Relaxed structures: GaInO3

In GaInO3, every In atom was replaced by Y, La or Bi. Each began in the structure of GaInO3, and the atoms and the lattice relaxed within its symmetry.

GaInO3 (R-3c), unstable to distortion according to a learned potential, relaxed in PBE:
{"group": "R-3c", "cell": {"a": 5.381, "c": 13.403}, "sites": [["Ga", "6b", 0, 0, 0], ["In", "6a", 0, 0, 0.25], ["O", "18e", 0, 0.3856, 0.25]]}

GaLaO3 (R-3c), relaxed in PBE:
{"group": "R-3c", "cell": {"a": 5.595, "c": 13.461}, "sites": [["Ga", "6b", 0, 0, 0], ["La", "6a", 0, 0, 0.25], ["O", "18e", 0, 0.4312, 0.25]]}

GaYO3 (R-3c), held on the lattice of GaInO3, relaxed in PBE:
{"group": "R-3c", "cell": {"a": 5.381, "c": 13.403}, "sites": [["Ga", "6b", 0, 0, 0], ["O", "18e", 0, 0.4078, 0.25], ["Y", "6a", 0, 0, 0.25]]}
